Relaxed structures: Rb2PdF2Cl2

One point defect at a time was put into Rb2PdF2Cl2: F vacancy; Cl vacancy; Cl interstitial. The perfect cell has 28 atoms. Its lattice was held, and the atoms relaxed.

Rb2PdF2Cl2 (Pmm2), relaxed in r2SCAN+D3(BJ):
{"group": "Pmm2", "cell": {"a": 3.883, "b": 6.728, "c": 6.708}, "sites": [["Cl", "2h", 0.5, 0.2436, 0.6883], ["F", "2h", 0.5, 0.209, 0.2387], ["Pd", "1c", 0.5, 0, 0.4546], ["Rb", "1a", 0, 0, 0.0027], ["Rb", "1b", 0, 0.5, 0.3717]]}

A neutral F vacancy in Rb2PdF2Cl2 (Pmm2), 28-atom cell, spin-polarized, relaxed in r2SCAN:
27
Lattice="0 6.7833 -6.7757 0 -6.7833 -6.7757 -7.8511 -6.7833 0" pbc="T T T"
F -1.962 -1.375 -11.933
Rb -3.824 -3.277 -10.962
Pd -5.888 -6.893 -10.506
Pd -1.944 0.035 -10.485
Cl -5.888 -5.062 -9.102
Cl -1.947 -5.122 -8.9
Cl -5.888 -1.681 -8.885
Cl -1.915 -1.605 -8.911
Cl -1.979 1.661 -8.9
Cl -5.888 -8.58 -8.752
Rb -7.787 -6.718 -6.81
Rb -3.989 -6.718 -6.81
Rb -3.867 -0.143 -6.783
Rb -0.059 6.64 -6.783
F -5.888 -1.502 -5.295
F -1.942 -5.347 -5.159
F -1.964 -1.375 -5.157
F -1.984 1.437 -5.159
F -5.888 -8.197 -5.125
F -5.888 -5.383 -5.09
Rb -7.786 -3.373 -4.179
Rb -3.99 -3.373 -4.179
Rb -0.102 -3.277 -4.187
Pd -5.888 -6.811 -3.655
Pd -1.982 0.035 -3.709
Cl -2.011 -1.605 -2.136
Cl -5.888 -5.213 -2.042

A neutral F vacancy in Rb2PdF2Cl2 (Pmm2), 28-atom cell, spin-polarized, relaxed in PBEsol:
27
Lattice="0 6.6968 -6.7303 0 -6.6968 -6.7303 -7.8475 -6.6968 0" pbc="T T T"
F -1.955 -1.372 -11.861
Rb -3.823 -3.238 -10.849
Pd -5.886 -6.792 -10.436
Pd -1.938 0.033 -10.419
Cl -5.886 -5.004 -9.038
Cl -1.91 -1.581 -8.853
Cl -1.948 -5.061 -8.844
Cl -5.886 -1.659 -8.824
Cl -1.975 1.636 -8.844
Cl -5.886 -8.454 -8.716
Rb -7.785 -6.635 -6.777
Rb -3.986 -6.635 -6.777
Rb -3.866 -0.138 -6.748
Rb -0.058 6.559 -6.748
F -5.886 -1.476 -5.255
F -5.886 -8.112 -5.097
F -5.886 -5.307 -5.068
F -1.942 -5.267 -5.132
F -1.969 -1.372 -5.131
F -1.982 1.43 -5.132
Rb -7.782 -3.329 -4.121
Rb -3.989 -3.329 -4.121
Rb -0.101 -3.238 -4.119
Pd -1.986 0.033 -3.689
Pd -5.886 -6.727 -3.635
Cl -2.014 -1.581 -2.123
Cl -5.886 -5.144 -2.036

A neutral F vacancy in Rb2PdF2Cl2 (Pmm2), 28-atom cell, spin-polarized, relaxed in r2SCAN+D3(BJ):
27
Lattice="0 6.7277 -6.7084 0 -6.7277 -6.7084 -7.7669 -6.7277 0" pbc="T T T"
F -1.946 -1.375 -11.823
Rb -3.795 -3.265 -10.881
Pd -5.825 -6.828 -10.394
Pd -1.927 0.034 -10.374
Cl -5.825 -5.01 -8.981
Cl -1.924 -5.066 -8.795
Cl -5.825 -1.679 -8.78
Cl -1.905 -1.608 -8.808
Cl -1.96 1.662 -8.795
Cl -5.825 -8.525 -8.655
Rb -7.707 -6.666 -6.742
Rb -3.944 -6.666 -6.742
Rb -3.832 -0.124 -6.709
Rb -0.051 6.604 -6.709
F -5.825 -1.491 -5.249
F -5.825 -8.143 -5.083
F -5.825 -5.329 -5.051
F -1.922 -5.292 -5.116
F -1.938 -1.375 -5.115
F -1.961 1.436 -5.116
Rb -7.711 -3.345 -4.166
Rb -3.94 -3.345 -4.166
Rb -0.088 -3.265 -4.172
Pd -1.956 0.034 -3.666
Pd -5.825 -6.755 -3.615
Cl -1.979 -1.608 -2.099
Cl -5.825 -5.152 -2.01

A neutral Cl vacancy in Rb2PdF2Cl2 (Pmm2), 28-atom cell, spin-polarized, relaxed in r2SCAN:
27
Lattice="0 6.7833 -6.7757 0 -6.7833 -6.7757 -7.8511 -6.7833 0" pbc="T T T"
F -5.888 -5.242 -11.92
F -1.973 -1.392 -11.911
Rb -3.898 -3.384 -11.139
Pd -5.888 -6.789 -10.511
Pd -1.93 0.018 -10.463
Cl -5.888 -1.747 -8.956
Cl -2.075 -5.125 -8.894
Cl -1.982 -1.617 -8.89
Cl -1.851 1.658 -8.894
Cl -5.888 -8.321 -8.767
Rb -3.888 -6.799 -6.71
Rb -7.799 -0.024 -6.722
Rb -3.978 -0.024 -6.722
Rb -0.038 -0.016 -6.71
F -5.888 -1.536 -5.295
F -5.888 -8.228 -5.194
F -5.888 -5.423 -5.157
F -1.943 -5.365 -5.142
F -1.953 -1.392 -5.135
F -1.982 1.418 -5.142
Rb -0.027 -3.384 -4.363
Rb -7.804 -3.324 -4.157
Rb -3.973 -3.324 -4.157
Pd -5.888 -6.852 -3.727
Pd -1.996 0.018 -3.688
Cl -5.888 -5.222 -2.145
Cl -1.943 -1.617 -2.114

A neutral Cl vacancy in Rb2PdF2Cl2 (Pmm2), 28-atom cell, spin-polarized, relaxed in PBEsol:
27
Lattice="0 6.6968 -6.7303 0 -6.6968 -6.7303 -7.8475 -6.6968 0" pbc="T T T"
F -5.886 -5.174 -11.845
F -1.974 -1.389 -11.837
Rb -3.9 -3.348 -11.007
Pd -5.886 -6.701 -10.449
Pd -1.93 0.016 -10.395
Cl -5.886 -1.708 -8.897
Cl -2.06 -5.066 -8.834
Cl -1.98 -1.597 -8.831
Cl -1.863 1.631 -8.834
Cl -5.886 -8.194 -8.731
Rb -3.884 -6.717 -6.677
Rb -7.796 -0.022 -6.688
Rb -3.975 -0.022 -6.688
Rb -0.04 -0.02 -6.677
F -5.886 -1.521 -5.27
F -5.886 -8.14 -5.168
F -5.886 -5.343 -5.141
F -1.941 -5.285 -5.112
F -1.95 -1.389 -5.107
F -1.983 1.412 -5.112
Rb -0.024 -3.348 -4.277
Rb -7.8 -3.278 -4.102
Rb -3.971 -3.278 -4.102
Pd -5.886 -6.761 -3.711
Pd -1.994 0.016 -3.665
Cl -5.886 -5.152 -2.142
Cl -1.943 -1.597 -2.101

A neutral Cl vacancy in Rb2PdF2Cl2 (Pmm2), 28-atom cell, spin-polarized, relaxed in r2SCAN+D3(BJ):
27
Lattice="0 6.7277 -6.7084 0 -6.7277 -6.7084 -7.7669 -6.7277 0" pbc="T T T"
F -5.825 -5.199 -11.796
F -1.955 -1.385 -11.804
Rb -3.857 -3.355 -11.04
Pd -5.825 -6.741 -10.387
Pd -1.915 0.021 -10.355
Cl -2.047 -5.066 -8.789
Cl -5.825 -1.75 -8.845
Cl -1.959 -1.617 -8.787
Cl -1.836 1.662 -8.789
Cl -5.825 -8.296 -8.668
Rb -3.857 -6.734 -6.657
Rb -7.72 -0.018 -6.657
Rb -3.93 -0.018 -6.657
Rb -0.026 -0.006 -6.657
F -5.825 -1.529 -5.248
F -5.825 -8.167 -5.148
F -5.825 -5.365 -5.108
F -1.936 -5.306 -5.1
F -1.928 -1.385 -5.095
F -1.948 1.422 -5.1
Rb -0.026 -3.355 -4.331
Rb -7.726 -3.307 -4.142
Rb -3.925 -3.307 -4.142
Pd -5.825 -6.795 -3.679
Pd -1.969 0.021 -3.647
Cl -5.825 -5.162 -2.105
Cl -1.924 -1.617 -2.079

A neutral Cl interstitial in Rb2PdF2Cl2 (Pmm2), 28-atom cell, spin-polarized, relaxed in r2SCAN:
{"group": "Fmm2", "cell": {"a": 13.567, "b": 15.702, "c": 13.551}, "sites": [["Cl", "4a", 0, 0, 0.2129], ["Cl", "16e", 0.1301, 0.1267, 0.594], ["Cl", "16e", 0.1302, 0.1356, 0.0902], ["F", "16e", 0.1463, 0.1277, 0.3711], ["F", "16e", 0.1475, 0.1271, 0.8697], ["Pd", "16e", 0.2496, 0.1296, 0.4767], ["Rb", "4a", 0, 0, 0.4443], ["Rb", "4a", 0, 0, 0.9505], ["Rb", "8b", 0.25, 0.25, 0.2524], ["Rb", "8c", 0, 0.2476, 0.4293], ["Rb", "8d", 0.2393, 0, 0.2502]]}

A neutral Cl interstitial in Rb2PdF2Cl2 (Pmm2), 28-atom cell, spin-polarized, relaxed in PBEsol:
{"group": "Fmm2", "cell": {"a": 13.394, "b": 15.695, "c": 13.461}, "sites": [["Cl", "4a", 0, 0, 0.2886], ["Cl", "16e", 0.1299, 0.1272, 0.9065], ["Cl", "16e", 0.1307, 0.1339, 0.4092], ["F", "16e", 0.1458, 0.1289, 0.1297], ["F", "16e", 0.1462, 0.1277, 0.6305], ["Pd", "16e", 0.2496, 0.1301, 0.0234], ["Rb", "4a", 0, 0, 0.0573], ["Rb", "4a", 0, 0, 0.5466], ["Rb", "8b", 0.25, 0.25, 0.2488], ["Rb", "8c", 0, 0.2482, 0.0671], ["Rb", "8d", 0.2396, 0, 0.2502]]}

A neutral Cl interstitial in Rb2PdF2Cl2 (Pmm2), 28-atom cell, spin-polarized, relaxed in r2SCAN+D3(BJ):
{"group": "Fmm2", "cell": {"a": 13.455, "b": 15.534, "c": 13.417}, "sites": [["Cl", "4a", 0, 0, 0.2126], ["Cl", "16e", 0.129, 0.1269, 0.5954], ["Cl", "16e", 0.1292, 0.1361, 0.0912], ["F", "16e", 0.1454, 0.1269, 0.3705], ["F", "16e", 0.1467, 0.126, 0.8691], ["Pd", "16e", 0.2495, 0.1291, 0.4771], ["Rb", "4a", 0, 0, 0.4448], ["Rb", "4a", 0, 0, 0.9478], ["Rb", "8b", 0.25, 0.25, 0.253], ["Rb", "8c", 0, 0.2479, 0.4273], ["Rb", "8d", 0.2403, 0, 0.2497]]}
